Relaxed structures: Ba2GaAl

In Ba2GaAl, every Ba atom was replaced by Ca, Sr, La or Eu. Each began in the structure of Ba2GaAl, and the atoms and the lattice relaxed within its symmetry.

Ba2GaAl (R3m), relaxed in rVV10 (our DFT code):
{"group": "R3m", "cell": {"a": 4.496, "c": 27.086}, "sites": [["Al", "3a", 0, 0, 0.7551], ["Ba", "3a", 0, 0, 0.1788], ["Ba", "3a", 0, 0, 0.9977], ["Ga", "3a", 0, 0, 0.4214]]}

Ba2GaAl (R3m), relaxed in r2SCAN+D3(BJ) (our DFT code):
{"group": "R3m", "cell": {"a": 4.47, "c": 27.545}, "sites": [["Al", "3a", 0, 0, 0.755], ["Ba", "3a", 0, 0, 0.0005], ["Ba", "3a", 0, 0, 0.176], ["Ga", "3a", 0, 0, 0.4215]]}

Ba2GaAl (R3m), relaxed in HSE06+D3(BJ) (our DFT code):
{"group": "R3m", "cell": {"a": 4.429, "c": 26.91}, "sites": [["Al", "3a", 0, 0, 0.755], ["Ba", "3a", 0, 0, 0.1776], ["Ba", "3a", 0, 0, 0.9989], ["Ga", "3a", 0, 0, 0.4215]]}

Ba2GaAl (R3m), relaxed in optB88-vdW (CP2K):
{"group": "R3m", "cell": {"a": 4.506, "c": 27.261}, "sites": [["Al", "3a", 0, 0, 0.2443], ["Ba", "3a", 0, 0, 0.0017], ["Ba", "3a", 0, 0, 0.8214], ["Ga", "3a", 0, 0, 0.5796]]}

Ca2GaAl (R3m), relaxed in r2SCAN+D3(BJ) (our DFT code):
{"group": "R3m", "cell": {"a": 4.28, "c": 22.591}, "sites": [["Al", "3a", 0, 0, 0.7574], ["Ca", "3a", 0, 0, 0.1808], ["Ca", "3a", 0, 0, 0.9965], ["Ga", "3a", 0, 0, 0.4182]]}

Ca2GaAl (R3m), relaxed in HSE06+D3(BJ) (our DFT code):
{"group": "R3m", "cell": {"a": 4.265, "c": 22.105}, "sites": [["Al", "3a", 0, 0, 0.7579], ["Ca", "3a", 0, 0, 0.1826], ["Ca", "3a", 0, 0, 0.9949], ["Ga", "3a", 0, 0, 0.4176]]}

Sr2GaAl (R3m), relaxed in r2SCAN+D3(BJ) (our DFT code):
{"group": "R3m", "cell": {"a": 4.382, "c": 25.098}, "sites": [["Al", "3a", 0, 0, 0.2446], ["Ga", "3a", 0, 0, 0.579], ["Sr", "3a", 0, 0, 0.0023], ["Sr", "3a", 0, 0, 0.8211]]}

Sr2GaAl (R3m), relaxed in HSE06+D3(BJ) (our DFT code):
{"group": "R3m", "cell": {"a": 4.348, "c": 24.639}, "sites": [["Al", "3a", 0, 0, 0.7553], ["Ga", "3a", 0, 0, 0.421], ["Sr", "3a", 0, 0, 0.1804], ["Sr", "3a", 0, 0, 0.9962]]}

Sr2GaAl (R3m), relaxed in optB88-vdW (CP2K):
{"group": "R3m", "cell": {"a": 4.419, "c": 24.942}, "sites": [["Al", "3a", 0, 0, 0.244], ["Ga", "3a", 0, 0, 0.5799], ["Sr", "3a", 0, 0, 0.0037], ["Sr", "3a", 0, 0, 0.8194]]}

La2GaAl (R3m), relaxed in r2SCAN+D3(BJ) (our DFT code):
{"group": "R3m", "cell": {"a": 4.523, "c": 17.372}, "sites": [["Al", "3a", 0, 0, 0.7615], ["Ga", "3a", 0, 0, 0.4144], ["La", "3a", 0, 0, 0.196], ["La", "3a", 0, 0, 0.9811]]}

La2GaAl (R3m), relaxed in HSE06+D3(BJ) (our DFT code):
{"group": "R3m", "cell": {"a": 4.449, "c": 17.024}, "sites": [["Al", "3a", 0, 0, 0.7602], ["Ga", "3a", 0, 0, 0.4161], ["La", "3a", 0, 0, 0.1975], ["La", "3a", 0, 0, 0.9792]]}

Eu2GaAl (R3m), spin-polarized, unstable to distortion according to a learned potential, relaxed in r2SCAN+D3(BJ) (our DFT code) (doubtful: it relaxed to a cell whose proportions differ from the given one's by over 8%):
{"group": "R3m", "cell": {"a": 4.323, "c": 21.671}, "sites": [["Al", "3a", 0, 0, 0.7573], ["Eu", "3a", 0, 0, 0.1867], ["Eu", "3a", 0, 0, 0.9905], ["Ga", "3a", 0, 0, 0.4185]]}

Eu2GaAl (R3m), spin-polarized, unstable to distortion according to a learned potential, relaxed in HSE06+D3(BJ) (our DFT code):
{"group": "R3m", "cell": {"a": 4.408, "c": 20.253}, "sites": [["Al", "3a", 0, 0, 0.2376], ["Eu", "3a", 0, 0, 0.0117], ["Eu", "3a", 0, 0, 0.8099], ["Ga", "3a", 0, 0, 0.5878]]}

Ca2GaAl (R3m), held on the lattice of Ba2GaAl, relaxed in rVV10 (our DFT code) (doubtful):
{"group": "R3m", "cell": {"a": 4.496, "c": 27.081}, "sites": [["Al", "3a", 0, 0, 0.7626], ["Ca", "3a", 0, 0, 0.014], ["Ca", "3a", 0, 0, 0.165], ["Ga", "3a", 0, 0, 0.4113]]}

Ca2GaAl (R3m), held on the lattice of Ba2GaAl, relaxed in r2SCAN+D3(BJ) (our DFT code):
{"group": "R3m", "cell": {"a": 4.47, "c": 27.546}, "sites": [["Al", "3a", 0, 0, 0.7602], ["Ca", "3a", 0, 0, 0.015], ["Ca", "3a", 0, 0, 0.1634], ["Ga", "3a", 0, 0, 0.4144]]}

Ca2GaAl (R3m), held on the lattice of Ba2GaAl, relaxed in HSE06+D3(BJ) (our DFT code):
{"group": "R3m", "cell": {"a": 4.429, "c": 26.902}, "sites": [["Al", "3a", 0, 0, 0.7575], ["Ca", "3a", 0, 0, 0.0097], ["Ca", "3a", 0, 0, 0.1679], ["Ga", "3a", 0, 0, 0.418]]}
